Orthorhombic Sc2AsSb from first principles

Sc2AsSb was derived from Sc2AsSb (R-3m) by rearranging the As and Sb atoms into a pattern of space group C2/m.

VASP relaxed the cell in r2SCAN, with PBE PAW potentials (Sc_sv, As, Sb), a 450 eV cutoff, Gaussian smearing of 0.1 eV. A copy was also relaxed with PBEsol (VASP) and the machine-learned potential MACE-MPA-0.

Computing times, on virtual CPUs of a shared Intel Xeon server
Method | k-points | One run
r2SCAN (VASP) | 6×6×6 | 4.9 min on 16 CPUs
PBEsol (VASP) | 6×6×6 | 3.9 min on 12 CPUs
HSE06 (VASP) | 6×6×6 | 3.7 h on 16 CPUs
MACE-MPA-0 | n/a | under 1 s on 1 CPU
One run is the wall time to compute the 16-atom cell from scratch, at fixed geometry with those k-points, plus any analysis of its bands, orbitals and charges, which differs between methods. HSE06 (VASP) takes its exact exchange from every second k-point along each axis.

The crystal is orthorhombic (Imma). Its primitive cell in extended XYZ format, in Å:
16
Lattice="4.0145 6.9533 0 8.0477 -0.0108 0.0089 -0.0012 -4.6348 -6.5791" pbc="T T T"
Sc 3.964 2.347 -1.598
Sc 8.101 2.276 -1.544
Sc 1.957 -1.13 -1.598
Sc 10.102 5.757 -1.554
Sc 8.097 -0.039 -4.973
Sc 3.96 0.031 -5.027
Sc 6.09 -3.516 -4.973
Sc 1.959 -3.449 -5.016
As -0.001 -2.317 -3.29
As 0 0 0
As 4.024 -0.005 0.004
As 2.007 3.477 0
Sb 4.023 -2.323 -3.285
Sb 2.007 1.159 -3.29
Sb 6.031 1.154 -3.285
Sb 6.031 3.471 0.004

Property | Method and value
Formation energy (eV/atom) | r2SCAN gives −1.326, PBEsol gives −1.155, MACE-MPA-0 gives −1.113
Volume per atom (Å³) | r2SCAN gives 23.04, PBEsol gives 22.17, MACE-MPA-0 gives 23.13
Bulk modulus (GPa) | MACE-MPA-0 gives 72

It has no band gap in r2SCAN. It has none in HSE06 either. r2SCAN in the program GPAW has no result, as it didn't converge within the allowed steps.

At 0 K, MACE-MPA-0 finds no imaginary vibration at the zone centre. In r2SCAN another ordering, of space group R-3m, lies 25 meV/atom lower.